Relaxed structures: PdTaNbS6

Biaxial strain was applied to a sheet of PdTaNbS6 in its plane. Positive strain is tensile. Only the atoms relaxed in the strained cells.

A sheet of PdTaNbS6, +3% biaxial strain in its plane, relaxed in PBEsol (GPAW):
9
Lattice="9.4123 -0.0076 0 -0.585 3.274 0 0 0 16.6252" pbc="T T F"
S 1.504 0.269 6.544
S 6.872 2.917 7.046
S 4.393 0.785 7.089
Nb 2.443 2.126 7.896
Pd 0.007 0.001 8.313
Ta 6.378 1.14 8.733
S 1.951 0.349 9.587
S 4.436 2.482 9.553
S 7.325 2.998 10.085
